Relaxed structures: MnCo2Ge

In MnCo2Ge, one Ge atom in 8 was replaced by Sn or Sb. All runs used one cell of 32 atoms, in which the atoms and the lattice relaxed.

Sn substituting for Ge in MnCo2Ge (Fm-3m), 1 in 8, spin-polarized, relaxed in r2SCAN:
{"group": "Fm-3m", "cell": {"a": 11.44}, "sites": [["Co", "32f", 0.1249, 0.1249, 0.1249], ["Co", "32f", 0.1285, 0.1285, 0.3715], ["Ge", "4a", 0, 0, 0], ["Ge", "24d", 0, 0.25, 0.25], ["Mn", "8c", 0.25, 0.25, 0.25], ["Mn", "24e", 0, 0, 0.2487], ["Sn", "4b", 0, 0, 0.5]]}

Sn substituting for Ge in MnCo2Ge (Fm-3m), 1 in 8, spin-polarized, relaxed in PBEsol:
{"group": "Fm-3m", "cell": {"a": 11.372}, "sites": [["Co", "32f", 0.1248, 0.1248, 0.1248], ["Co", "32f", 0.1287, 0.1287, 0.3713], ["Ge", "4a", 0, 0, 0], ["Ge", "24d", 0, 0.25, 0.25], ["Mn", "8c", 0.25, 0.25, 0.25], ["Mn", "24e", 0, 0, 0.2489], ["Sn", "4b", 0, 0, 0.5]]}

Sn substituting for Ge in MnCo2Ge (Fm-3m), 1 in 8, spin-polarized, relaxed in r2SCAN+rVV10:
{"group": "Fm-3m", "cell": {"a": 11.404}, "sites": [["Co", "32f", 0.1249, 0.1249, 0.1249], ["Co", "32f", 0.1284, 0.1284, 0.3716], ["Ge", "4a", 0, 0, 0], ["Ge", "24d", 0, 0.25, 0.25], ["Mn", "8c", 0.25, 0.25, 0.25], ["Mn", "24e", 0, 0, 0.2488], ["Sn", "4b", 0, 0, 0.5]]}

Sb substituting for Ge in MnCo2Ge (Fm-3m), 1 in 8, spin-polarized, relaxed in r2SCAN:
{"group": "Fm-3m", "cell": {"a": 11.444}, "sites": [["Co", "32f", 0.1251, 0.1251, 0.1251], ["Co", "32f", 0.1276, 0.1276, 0.3724], ["Ge", "4a", 0, 0, 0], ["Ge", "24d", 0, 0.25, 0.25], ["Mn", "8c", 0.25, 0.25, 0.25], ["Mn", "24e", 0, 0, 0.2476], ["Sb", "4b", 0, 0, 0.5]]}

Sb substituting for Ge in MnCo2Ge (Fm-3m), 1 in 8, spin-polarized, relaxed in PBEsol:
{"group": "Fm-3m", "cell": {"a": 11.379}, "sites": [["Co", "32f", 0.125, 0.125, 0.125], ["Co", "32f", 0.1278, 0.1278, 0.3722], ["Ge", "4a", 0, 0, 0], ["Ge", "24d", 0, 0.25, 0.25], ["Mn", "8c", 0.25, 0.25, 0.25], ["Mn", "24e", 0, 0, 0.2478], ["Sb", "4b", 0, 0, 0.5]]}

Sb substituting for Ge in MnCo2Ge (Fm-3m), 1 in 8, spin-polarized, relaxed in r2SCAN+rVV10:
{"group": "Fm-3m", "cell": {"a": 11.409}, "sites": [["Co", "32f", 0.1251, 0.1251, 0.1251], ["Co", "32f", 0.1276, 0.1276, 0.3724], ["Ge", "4a", 0, 0, 0], ["Ge", "24d", 0, 0.25, 0.25], ["Mn", "8c", 0.25, 0.25, 0.25], ["Mn", "24e", 0, 0, 0.2476], ["Sb", "4b", 0, 0, 0.5]]}
